Relaxed structures: LiSbTe2

One point defect at a time was put into LiSbTe2: Te vacancy; Sb-on-Te antisite; Sb interstitial. The perfect cell has 36 atoms. Its lattice was held, and the atoms relaxed.

A neutral Te vacancy in LiSbTe2 (P-3m1), 36-atom cell, relaxed in PBEsol (VASP):
{"group": "R3m", "cell": {"a": 12.794, "c": 20.907}, "sites": [["Li", "9b", 0.1035, 0.5518, 0.5594], ["Li", "9b", 0.106, 0.553, 0.2217], ["Li", "9b", 0.1107, 0.2214, 0.2201], ["Sb", "9b", 0.0996, 0.1992, 0.7213], ["Sb", "9b", 0.1095, 0.5547, 0.0571], ["Sb", "9b", 0.111, 0.2221, 0.0556], ["Te", "3a", 0, 0, 0.1427], ["Te", "3a", 0, 0, 0.4763], ["Te", "9b", 0.221, 0.1105, 0.3027], ["Te", "9b", 0.2211, 0.4423, 0.2989], ["Te", "9b", 0.2217, 0.4435, 0.6382], ["Te", "18c", 0.0013, 0.327, 0.8077]]}

A neutral Sb-on-Te antisite in LiSbTe2 (P-3m1), 36-atom cell, relaxed in PBEsol (VASP):
{"group": "R3m", "cell": {"a": 12.794, "c": 20.907}, "sites": [["Li", "9b", 0.108, 0.554, 0.5571], ["Li", "9b", 0.1096, 0.5548, 0.8885], ["Li", "9b", 0.1109, 0.2217, 0.5577], ["Sb", "3a", 0, 0, 0.8115], ["Sb", "9b", 0.1071, 0.2142, 0.7266], ["Sb", "9b", 0.1097, 0.5549, 0.0556], ["Sb", "9b", 0.1097, 0.2195, 0.0525], ["Te", "3a", 0, 0, 0.1409], ["Te", "3a", 0, 0, 0.4756], ["Te", "9b", 0.2207, 0.1103, 0.9656], ["Te", "9b", 0.2214, 0.1107, 0.3014], ["Te", "9b", 0.2215, 0.1108, 0.6358], ["Te", "18c", 0.0005, 0.3334, 0.1416]]}

A neutral Sb interstitial in LiSbTe2 (P-3m1), 36-atom cell, relaxed in PBEsol (VASP):
37
Lattice="6.969 7.3869 0 -6.969 3.6934 -6.3972 -6.969 3.6934 6.3972" pbc="T T T"
Li -6.969 7.357 -4.225
Sb -3.422 7.437 -4.198
Li 0.083 7.372 -4.15
Te -1.566 9.829 -4.23
Te -5.199 4.908 -4.14
Te -8.544 6.004 -2.14
Te -1.656 6.119 -2.093
Li -9.327 8.594 -2.091
Te -5.29 8.605 -2.11
Sb -3.422 10.997 -2.142
Li 0.083 10.989 -2.062
Li -6.969 11.061 -2.087
Sb -3.403 3.614 -2.018
Te 1.737 8.568 -2.045
Te -1.514 2.369 0.029
Te -5.257 4.876 0.048
Sb -6.956 7.36 0.047
Li 0.04 7.397 -0.017
Te 1.698 4.956 0.068
Li -13.797 7.351 0.061
Sb -3.37 7.356 0.053
Sb 3.58 7.356 0.054
Te -1.656 9.833 0.051
Te -8.544 9.932 0.128
Te -5.199 12.212 0.076
Sb -10.547 7.263 0.214
Sb -3.464 3.485 2.006
Te -1.538 6.178 2.094
Te 1.698 8.544 2.139
Li -6.857 3.673 2.197
Te -5.257 8.601 2.199
Te -8.591 6.085 2.255
Sb -3.403 11.021 2.259
Te -5.2 4.896 4.314
Li -6.857 7.341 4.315
Sb -3.464 7.6 4.382
Te -1.514 9.87 4.361
